LuInTa2O8 (P2)

LuInTa2O8 was derived from DyTaO4 (P2/c) by replacing Dy by In, then replacing 50% of the In by Lu in an ordered pattern.

Our DFT code relaxed the cell in r2SCAN, with our DFT code's soft PAW datasets, plane waves to 500 eV, Gaussian smearing of 0.02 eV. That geometry also served for the hybrid HSE06 (VASP). A copy was also relaxed with PBEsol (our DFT code).

Computing times, on virtual CPUs of a shared Intel Xeon (Granite Rapids) server
Method | k-points | One run
r2SCAN (our DFT code) | 5×5×5 | 3.5 min on 1 CPU
PBEsol (our DFT code) | 5×5×5 | 2.1 min on 1 CPU
r2SCAN+D3(BJ) (our DFT code) | 5×5×5 | 2 min on 1 CPU
HSE06 (VASP) | 3×3×3 | not given
One run is the wall time to compute the 12-atom cell from scratch, at fixed geometry with those k-points, plus any analysis of its bands, orbitals and charges, which differs between methods.

The crystal is monoclinic (P2). Its primitive cell in POSCAR format:
LuInTa2O8
1.0
4.9268 0 0.1809
0 5.7647 0
-0.3866 0 5.1716
O Lu In Ta
8 1 1 2
Direct
0.7061 0.401 0.9443
0.2939 0.401 0.5557
0.279 0.5993 0.0553
0.721 0.5993 0.4447
0.2406 0.8814 0.5998
0.7594 0.8814 0.9002
0.7576 0.1143 0.3961
0.2424 0.1143 0.1039
0 0.192 0.75
0 0.8159 0.25
0.5 0.3228 0.25
0.5 0.6773 0.75

Lu has 6 O at 2.16 to 2.30 Å; Ta has 6 O at 1.88 to 2.16 Å; In has 6 O at 2.14 to 2.24 Å.

Band gap (eV): r2SCAN gives 4.20, HSE06 gives 5.31, PBEsol gives 3.60
Formation energy (eV/atom): r2SCAN gives −3.072, PBEsol gives −2.845
Volume per atom (Å³): r2SCAN gives 12.27, PBEsol gives 12.21
Mean static permittivity: r2SCAN gives 17.9, PBEsol gives 19.0
Bulk modulus (GPa): PBEsol gives 162
Harmonic-mean electron mass (m_e): r2SCAN gives 1.905, PBEsol gives 1.929

In r2SCAN the gap is indirect; the valence edge is mainly O p; the conduction edge is mainly Ta d and In s.

At 0 K, r2SCAN finds no imaginary vibration at the zone centre. Its r2SCAN energy of mixing from InTaO4 and LuTaO4 in the P2/c structure is +8 meV/atom.